Ce2O2Cl5 (Cmmm)

Ce2O2Cl5 was built from U2O2Cl5 (Cmmm) by replacing U by Ce.

PBEsol: plane-wave DFT (VASP), gave the structure
HSE06: hybrid DFT (our DFT code), at the PBEsol geometry
MACE-MPA-0: machine-learned potential, relaxed for itself
r2SCAN: meta-GGA DFT (our DFT code), relaxed for itself

Computing times, on virtual CPUs of a shared AMD EPYC server
Method | k-points | One run
PBEsol (VASP) | 4×4×7 | not given
r2SCAN (our DFT code) | 4×4×7 | 32 s on 1 CPU
TASK (VASP) | 4×4×7 | not given
r2SCAN+SOC (VASP) | 4×4×7 | not given
HSE06 (our DFT code) | 4×4×7 | 60 s on 16 CPUs
MACE-MPA-0 | n/a | under 1 s on 1 CPU
One run is the wall time to compute the 9-atom cell from scratch, at fixed geometry with those k-points, plus any analysis of its bands, orbitals and charges, which differs between methods.

A machine-learned potential finds that this structure, once disturbed, distorts and gains at least 11 meV per atom. HSE06 tends to make a metal's bands too wide and its moments too large, so a GGA is often nearer to measurement. The density of states is a broadened average over interpolated bands, and can be 20% or more from the value at the Fermi level itself.

The crystal is orthorhombic, Cmmm (No. 65), with a = 8.335 Å, b = 13.699 Å, c = 4.115 Å. Its sites are O 4j (0, 0.2044, 1/2); Cl 8p (0.306, 0.1307, 0), 2a (0, 0, 0); Ce 4i (0, 0.2054, 0).

Formation energy (eV/atom): PBEsol gives −2.140, MACE-MPA-0 gives −2.337, r2SCAN gives −2.344
Volume per atom (Å³): PBEsol gives 26.11, MACE-MPA-0 gives 28.49, r2SCAN gives 27.10
Bulk modulus (GPa): MACE-MPA-0 gives 27
Density of states at E_F (states/eV per atom): PBEsol gives 0.70, HSE06 gives 0.41, r2SCAN gives 0.80
Highest phonon at Γ (cm⁻¹): MACE-MPA-0 gives 269, r2SCAN gives 337

It has no band gap in PBEsol, and the states at the Fermi level are mainly Cl p. It has none in HSE06 either. PBEsol in our DFT code has no result, as its electronic state failed the program's own checks. The hybrid HSE06 in the program VASP has no result, as it failed a test of convergence.

At 0 K, r2SCAN finds it unstable against strain.